Relaxed structures: MgGaAlO4

A uniaxial stress strained MgGaAlO4 along [100]. Positive strain is tensile. Indices refer to the conventional cell of the ordered crystal (Imma). On the cubic axes of the simpler crystal in which Al and Ga aren't told apart, [100] is of the type <110>. The atoms and the rest of the lattice relaxed, so that the only stress is the imposed one.

MgGaAlO4 (Imma), -0.8% uniaxial strain along [100], relaxed in PBEsol (VASP):
{"group": "Imma", "cell": {"a": 5.732, "b": 5.855, "c": 8.296}, "sites": [["Al", "4c", 0.25, 0.25, 0.25], ["Ga", "4a", 0, 0, 0], ["Mg", "4e", 0, 0.25, 0.6265], ["O", "8h", 0, 0.0291, 0.2415], ["O", "8i", 0.232, 0.25, 0.018]]}

MgGaAlO4 (Imma), -1.6% uniaxial strain along [100], relaxed in PBEsol (VASP):
{"group": "Imma", "cell": {"a": 5.686, "b": 5.852, "c": 8.336}, "sites": [["Al", "4c", 0.25, 0.25, 0.25], ["Ga", "4a", 0, 0, 0], ["Mg", "4e", 0, 0.25, 0.6272], ["O", "8h", 0, 0.0285, 0.2408], ["O", "8i", 0.233, 0.25, 0.0186]]}

MgGaAlO4 (Imma), -2.4% uniaxial strain along [100], relaxed in PBEsol (VASP):
{"group": "Imma", "cell": {"a": 5.64, "b": 5.85, "c": 8.374}, "sites": [["Al", "4c", 0.25, 0.25, 0.25], ["Ga", "4a", 0, 0, 0], ["Mg", "4e", 0, 0.25, 0.6279], ["O", "8h", 0, 0.028, 0.2402], ["O", "8i", 0.2341, 0.25, 0.0192]]}

MgGaAlO4 (Imma), -2.4% uniaxial strain along [100], other dimensions held, relaxed in PBEsol (VASP):
{"group": "Imma", "cell": {"a": 5.64, "b": 5.859, "c": 8.255}, "sites": [["Al", "4c", 0.25, 0.25, 0.25], ["Ga", "4a", 0, 0, 0], ["Mg", "4e", 0, 0.25, 0.6285], ["O", "8h", 0, 0.0289, 0.2414], ["O", "8i", 0.2332, 0.25, 0.0178]]}
